Relaxed structures: Na3In3Ga2N6

In Na3In3Ga2N6, every In atom was replaced by Al, Sc or Tl. Each began in the structure of Na3In3Ga2N6, and the atoms and the lattice relaxed within its symmetry.

Na3In3Ga2N6 (P-6), relaxed in PBEsol (VASP):
{"group": "P-6", "cell": {"a": 7.171, "c": 4.542}, "sites": [["Ga", "1a", 0, 0, 0], ["Ga", "1d", "1/3", "2/3", 0.5], ["In", "3k", 0.3482, 0.1171, 0.5], ["N", "3j", 0.2776, 0.038, 0], ["N", "3k", 0.0351, 0.5766, 0.5], ["Na", "3j", 0.03, 0.6065, 0]]}

Na3In3Ga2N6 (P-6), relaxed in LDA (SIESTA):
{"group": "P-6", "cell": {"a": 7.115, "c": 4.512}, "sites": [["Ga", "1a", 0, 0, 0], ["Ga", "1d", "1/3", "2/3", 0.5], ["In", "3k", 0.3469, 0.1141, 0.5], ["N", "3j", 0.277, 0.0324, 0], ["N", "3k", 0.0347, 0.5799, 0.5], ["Na", "3j", 0.0304, 0.6087, 0]]}

Na3Al3Ga2N6 (P-6), unstable to distortion according to a learned potential, relaxed in PBEsol (VASP):
{"group": "P-6", "cell": {"a": 6.809, "c": 4.246}, "sites": [["Al", "3k", 0.3702, 0.1302, 0.5], ["Ga", "1a", 0, 0, 0], ["Ga", "1d", "1/3", "2/3", 0.5], ["N", "3j", 0.2909, 0.0438, 0], ["N", "3k", 0.0047, 0.5592, 0.5], ["Na", "3j", 0.0373, 0.6184, 0]]}

Na3Al3Ga2N6 (P-6), unstable to distortion according to a learned potential, relaxed in LDA (SIESTA):
{"group": "P-6", "cell": {"a": 6.761, "c": 4.2}, "sites": [["Al", "3k", 0.3704, 0.1282, 0.5], ["Ga", "1a", 0, 0, 0], ["Ga", "1d", "1/3", "2/3", 0.5], ["N", "3j", 0.2913, 0.0412, 0], ["N", "3k", 0.0045, 0.562, 0.5], ["Na", "3j", 0.0364, 0.6193, 0]]}

Na3Sc3Ga2N6 (P-6), relaxed in PBEsol (VASP):
{"group": "P-6", "cell": {"a": 6.867, "c": 4.511}, "sites": [["Ga", "1a", 0, 0, 0], ["Ga", "1d", "1/3", "2/3", 0.5], ["N", "3j", 0.284, 0.0286, 0], ["N", "3k", 0.0329, 0.614, 0.5], ["Na", "3j", 0.0215, 0.6121, 0], ["Sc", "3k", 0.3341, 0.0653, 0.5]]}

Na3Sc3Ga2N6 (P-6), relaxed in LDA (SIESTA):
{"group": "P-6", "cell": {"a": 6.79, "c": 4.465}, "sites": [["Ga", "1a", 0, 0, 0], ["Ga", "1d", "1/3", "2/3", 0.5], ["N", "3j", 0.2862, 0.0278, 0], ["N", "3k", 0.0314, 0.6169, 0.5], ["Na", "3j", 0.0225, 0.6139, 0], ["Sc", "3k", 0.3331, 0.0659, 0.5]]}

Na3Tl3Ga2N6 (P-6), relaxed in PBEsol (VASP):
{"group": "P-6", "cell": {"a": 7.315, "c": 4.685}, "sites": [["Ga", "1a", 0, 0, 0], ["Ga", "1d", "1/3", "2/3", 0.5], ["N", "3j", 0.2715, 0.0331, 0], ["N", "3k", 0.0425, 0.5742, 0.5], ["Na", "3j", 0.0245, 0.5995, 0], ["Tl", "3k", 0.3409, 0.1161, 0.5]]}

Na3Tl3Ga2N6 (P-6), relaxed in LDA (SIESTA):
{"group": "P-6", "cell": {"a": 7.251, "c": 4.668}, "sites": [["Ga", "1a", 0, 0, 0], ["Ga", "1d", "1/3", "2/3", 0.5], ["N", "3j", 0.2705, 0.0262, 0], ["N", "3k", 0.042, 0.5789, 0.5], ["Na", "3j", 0.0251, 0.6016, 0], ["Tl", "3k", 0.3379, 0.1117, 0.5]]}

Na3Tl3Ga2N6 (P-6), held on the lattice of Na3In3Ga2N6, relaxed in r2SCAN (VASP):
{"group": "P-6", "cell": {"a": 7.182, "c": 4.533}, "sites": [["Ga", "1a", 0, 0, 0], ["Ga", "1d", "1/3", "2/3", 0.5], ["N", "3j", 0.2704, 0.0221, 0], ["N", "3k", 0.0434, 0.5878, 0.5], ["Na", "3j", 0.0246, 0.6067, 0], ["Tl", "3k", 0.3429, 0.1081, 0.5]]}

Na3Tl3Ga2N6 (P-6), held on the lattice of Na3In3Ga2N6, relaxed in PBEsol (VASP):
{"group": "P-6", "cell": {"a": 7.171, "c": 4.541}, "sites": [["Ga", "1a", 0, 0, 0], ["Ga", "1d", "1/3", "2/3", 0.5], ["N", "3j", 0.2703, 0.0215, 0], ["N", "3k", 0.0421, 0.5839, 0.5], ["Na", "3j", 0.0261, 0.6061, 0], ["Tl", "3k", 0.3407, 0.1096, 0.5]]}

Na3Tl3Ga2N6 (P-6), held on the lattice of Na3In3Ga2N6, relaxed in LDA (SIESTA):
{"group": "P-6", "cell": {"a": 7.114, "c": 4.513}, "sites": [["Ga", "1a", 0, 0, 0], ["Ga", "1d", "1/3", "2/3", 0.5], ["N", "3j", 0.2688, 0.0142, 0], ["N", "3k", 0.0424, 0.5896, 0.5], ["Na", "3j", 0.026, 0.6072, 0], ["Tl", "3k", 0.3392, 0.1058, 0.5]]}
